Relaxed structures: PtCoO2

Hydrostatic pressure was applied to PtCoO2. The atoms and the lattice relaxed at each pressure.

PtCoO2 (R-3m), at 1.5 GPa, relaxed in PBEsol (VASP):
{"group": "R-3m", "cell": {"a": 2.801, "c": 17.715}, "sites": [["Co", "3b", 0, 0, 0.5], ["O", "6c", 0, 0, 0.1121], ["Pt", "3a", 0, 0, 0]]}

PtCoO2 (R-3m), at 3 GPa, relaxed in PBEsol (VASP):
{"group": "R-3m", "cell": {"a": 2.794, "c": 17.699}, "sites": [["Co", "3b", 0, 0, 0.5], ["O", "6c", 0, 0, 0.1121], ["Pt", "3a", 0, 0, 0]]}

PtCoO2 (R-3m), at 4.5 GPa, relaxed in PBEsol (VASP):
{"group": "R-3m", "cell": {"a": 2.788, "c": 17.683}, "sites": [["Co", "3b", 0, 0, 0.5], ["O", "6c", 0, 0, 0.112], ["Pt", "3a", 0, 0, 0]]}

PtCoO2 (R-3m), at 6 GPa, relaxed in PBEsol (VASP):
{"group": "R-3m", "cell": {"a": 2.782, "c": 17.667}, "sites": [["Co", "3b", 0, 0, 0.5], ["O", "6c", 0, 0, 0.112], ["Pt", "3a", 0, 0, 0]]}
